Relaxed structures from a DFT study of interstitial As in BN (P63/mmc)

They can include metastable forms and reference structures, such as a clean host or a free molecule. Learned potentials proposed many of the starting structures, and made any amorphous part.

A periodic cell (AsB48N48, charge -3), relaxed in DD-RSH-CAM:
97
Lattice="3.7508 -6.4965 6.5286 -7.5016 0 6.5286 -5.001 -8.662 0" pbc="T T T"
B -3.848 -9.363 1.694
N -3.747 -3.607 1.734
B -2.516 -7.213 1.849
N -2.493 -5.76 1.798
B -3.745 -5.044 1.795
B -1.241 -5.04 1.777
B -2.498 -2.876 1.846
B -1.206 -0.746 1.8
N -4.997 -5.752 1.859
N -1.244 -3.609 1.874
N -2.527 -1.458 1.914
B -4.998 -7.195 2.039
B 0.016 -2.871 1.998
N -6.254 -7.896 2.141
N -3.733 -7.896 2.069
N -4.974 -10.16 2.321
B -6.269 -3.601 4.745
B -5.016 -1.413 4.654
N -2.496 -11.546 4.847
N -8.754 -9.367 4.819
N -1.249 -9.375 4.837
B -8.751 -7.926 4.818
N -0.003 -7.212 4.761
N -5.009 -2.872 4.782
B -3.743 -12.291 4.917
B -7.508 -10.09 4.907
B -4.999 -10.104 4.906
B -2.5 -10.106 4.89
B -1.243 -7.929 4.866
N -7.503 -7.209 4.942
B -7.504 -5.768 4.872
B -5.003 -5.769 4.947
B 0.022 -5.766 4.873
N -6.251 -5.051 4.876
N 1.265 -5.059 4.899
N -3.753 -5.038 4.949
B -3.764 -3.587 4.9
N -2.504 -2.876 4.943
N -4.998 -11.554 4.989
N -6.256 -9.378 4.976
N -3.745 -9.378 4.981
B -6.252 -7.937 4.956
B -3.748 -7.938 4.97
N -5 -7.211 4.992
N -2.497 -7.208 4.971
B -2.498 -5.765 4.962
N -1.247 -5.047 4.953
B -1.247 -3.602 4.969
N -6.241 -12.269 8.114
B -7.499 -11.545 8.085
N -10.018 -10.092 8.145
N -7.507 -10.102 8.084
N -5 -10.101 8.106
N -2.495 -10.099 8.149
B -8.778 -9.382 8.133
B -6.256 -9.376 8.086
B -3.746 -9.373 8.124
N -6.259 -7.939 8.087
N -3.743 -7.937 8.101
N -1.242 -7.942 8.143
B -2.493 -7.218 8.134
N -4.994 -5.764 8.104
N -2.487 -5.768 8.089
B -1.228 -5.058 8.141
B -3.746 -5.046 8.115
N -3.747 -3.598 8.085
B -4.989 -11.544 8.152
B -1.241 -9.38 8.182
N -8.759 -7.933 8.191
B -7.508 -7.218 8.155
B -4.999 -7.212 8.204
N -7.494 -5.771 8.222
N 0.02 -5.773 8.248
B -6.239 -5.041 8.204
B -5.005 -2.864 8.17
N -3.743 -12.259 8.265
B -2.492 -11.538 8.267
B 0.017 -7.23 8.279
N -6.243 -3.607 8.283
B -3.719 -13.712 8.398
N -5.063 -7.222 10.687
N -2.461 -7.196 10.902
B -7.485 -14.418 11.018
N -8.724 -13.674 10.976
B -6.245 -7.919 11.035
N -3.75 -9.416 11.114
N -6.237 -13.697 11.214
B -8.746 -12.279 11.194
B -4.992 -10.1 11.192
N -6.253 -9.377 11.166
B -3.797 -7.914 11.222
B -6.25 -12.261 11.262
N -7.496 -11.534 11.251
N -5 -11.546 11.316
B -7.494 -10.093 11.273
B -4.936 -5.853 11.359
As -4.062 -7.018 13.034

A periodic cell (AsB48N48, net moment 1 μB), relaxed in DD-RSH-CAM:
97
Lattice="3.7508 -6.4965 6.5286 -7.5016 0 6.5286 -5.001 -8.662 0" pbc="T T T"
B -5.025 -7.199 1.071
N -3.761 -7.93 1.194
B -1.261 -0.714 1.34
N -2.508 -5.766 1.434
B -3.757 -5.039 1.353
N -0.007 -1.433 1.424
N -3.754 -3.605 1.518
B -2.505 -2.88 1.54
N -2.502 -1.434 1.504
B -1.258 -5.046 1.573
N -1.256 -3.601 1.575
B -0.007 -2.876 1.563
As -4.769 -7.333 3.462
N 1.258 -5.05 4.84
B -3.743 -12.27 4.899
N -2.492 -11.552 4.878
N 0.02 -7.215 4.94
B 0.011 -5.773 4.931
B -4.988 -1.446 4.912
N -4.993 -11.551 4.993
B -2.492 -10.114 5.024
N -8.74 -9.383 4.969
N -1.24 -9.382 4.967
B -8.749 -7.937 4.989
N -1.238 -5.05 5.019
B -6.248 -3.602 5.017
B -1.239 -3.609 5.007
N -4.991 -2.89 4.985
N -2.492 -2.888 5.018
B -7.491 -10.108 5.05
B -4.979 -10.117 5.147
B -3.708 -7.954 5.129
B -1.229 -7.934 5.061
B -7.506 -5.766 5.098
B -3.74 -3.609 5.064
N -6.245 -9.389 5.187
N -3.727 -9.425 5.225
N -7.513 -7.211 5.164
B -2.472 -5.781 5.175
N -6.258 -5.036 5.181
N -3.737 -5.049 5.206
B -6.281 -7.947 5.278
N -2.444 -7.21 5.259
B -5.006 -5.736 5.297
N -5.009 -7.21 5.476
N -2.526 -14.437 7.661
N -1.257 -12.242 7.676
B -3.759 -13.709 7.899
B -2.503 -11.537 7.919
B -11.259 -9.379 7.91
B -10.006 -7.207 7.921
N -3.75 -12.267 7.989
B -4.999 -11.546 8.14
N -10.015 -10.092 8.084
N -2.5 -10.106 8.114
B -8.762 -9.375 8.138
B -1.252 -9.379 8.112
N -8.77 -7.931 8.101
B -0.003 -7.212 8.094
N 0.001 -5.768 8.075
N -6.252 -12.265 8.188
B -7.505 -11.542 8.216
N -7.512 -10.097 8.213
N -5.003 -10.104 8.215
B -6.256 -9.38 8.236
B -3.75 -9.382 8.199
N -1.249 -7.937 8.183
B -7.514 -7.211 8.195
B -2.501 -7.214 8.227
N -7.512 -5.766 8.196
N -2.501 -5.767 8.241
B -6.259 -5.043 8.23
B -3.753 -5.045 8.25
B -1.25 -5.047 8.176
N -6.261 -3.597 8.181
N -3.758 -3.599 8.229
B -5.009 -2.876 8.174
N -6.262 -7.935 8.254
N -3.753 -7.938 8.268
B -5.004 -7.214 8.271
N -5.007 -5.766 8.266
B -7.491 -14.438 11.345
N -8.741 -13.714 11.32
N -4.989 -7.217 11.34
B -4.995 -5.774 11.335
N -6.243 -13.712 11.394
B -8.744 -12.267 11.352
B -6.244 -12.266 11.393
N -7.492 -11.545 11.354
B -7.497 -10.1 11.408
B -4.994 -10.101 11.425
N -6.242 -9.382 11.396
N -3.741 -9.381 11.431
B -6.239 -7.938 11.391
B -3.74 -7.94 11.368
N -2.486 -7.22 11.364
N -4.994 -11.545 11.464

A periodic cell (AsB48N48, charge -2, net moment 1 μB), relaxed in r2SCAN+rVV10:
97
Lattice="3.7508 -6.4965 6.5286 -7.5016 0 6.5286 -5.001 -8.662 0" pbc="T T T"
N -3.714 -7.945 1.192
B -4.988 -7.209 1.27
B -3.738 -5.043 1.381
B -1.241 -0.711 1.366
N -2.49 -5.771 1.461
N -3.731 -3.604 1.534
N -2.484 -1.437 1.52
N 0.013 -1.43 1.455
B -1.235 -5.053 1.579
N -1.235 -3.602 1.596
B -2.483 -2.881 1.563
B 0.016 -2.872 1.592
As -4.982 -7.215 3.604
N -2.489 -11.544 4.835
N 1.264 -5.046 4.775
B -3.739 -12.265 4.854
N -1.242 -9.373 4.928
N 0.017 -7.208 4.878
B 0.015 -5.766 4.872
B -4.978 -1.441 4.897
N -4.984 -11.552 4.975
B -2.503 -10.098 4.993
N -8.735 -9.374 4.975
B -8.731 -7.921 5.005
B -1.244 -7.92 5.017
N -1.225 -5.044 4.993
B -6.244 -3.611 5.026
B -1.234 -3.604 5
N -4.986 -2.881 4.989
N -2.482 -2.882 5.04
B -7.475 -10.097 5.085
B -7.502 -5.758 5.129
B -3.731 -3.614 5.093
B -4.984 -10.112 5.151
N -6.24 -9.406 5.234
N -3.73 -9.411 5.205
B -6.204 -7.915 5.176
B -3.774 -7.912 5.154
N -7.519 -7.197 5.203
N -2.455 -7.202 5.223
B -4.987 -5.807 5.177
B -2.474 -5.764 5.169
N -6.265 -5.022 5.214
N -3.713 -5.029 5.243
N -4.993 -7.213 5.912
N -2.51 -14.442 7.686
N -1.233 -12.236 7.704
B -4.988 -7.211 7.693
B -3.739 -13.713 7.903
B -2.477 -11.537 7.93
B -11.232 -9.372 7.937
B -9.986 -7.22 7.945
N -3.729 -12.268 7.991
B -4.979 -11.541 8.131
N -9.995 -10.094 8.125
N -2.476 -10.107 8.119
B -3.729 -9.368 8.122
B -1.232 -9.379 8.124
N -8.748 -7.936 8.135
N -6.249 -7.941 8.09
N -3.725 -7.941 8.082
B -7.482 -7.222 8.127
B -2.494 -7.222 8.143
B 0.014 -7.214 8.104
N -7.491 -5.769 8.149
N -4.988 -5.754 8.091
N 0.016 -5.769 8.068
B -6.227 -5.048 8.149
N -6.233 -12.265 8.193
B -7.489 -11.54 8.24
N -7.493 -10.099 8.244
N -4.983 -10.102 8.164
B -8.741 -9.376 8.171
B -6.239 -9.366 8.165
N -1.228 -7.938 8.188
N -2.486 -5.769 8.178
B -3.75 -5.049 8.168
B -1.239 -5.049 8.158
N -6.242 -3.593 8.2
N -3.74 -3.596 8.248
B -4.99 -2.875 8.199
N -8.736 -13.707 11.249
B -7.483 -14.429 11.296
B -8.742 -12.262 11.303
N -7.492 -11.536 11.318
N -6.243 -9.372 11.348
B -6.239 -7.928 11.321
B -3.735 -7.934 11.306
N -4.986 -7.212 11.267
N -2.481 -7.213 11.311
B -4.987 -5.769 11.26
N -6.237 -13.703 11.367
B -6.241 -12.26 11.375
B -7.5 -10.089 11.363
B -4.992 -10.093 11.399
N -3.741 -9.372 11.409
N -5 -11.533 11.467
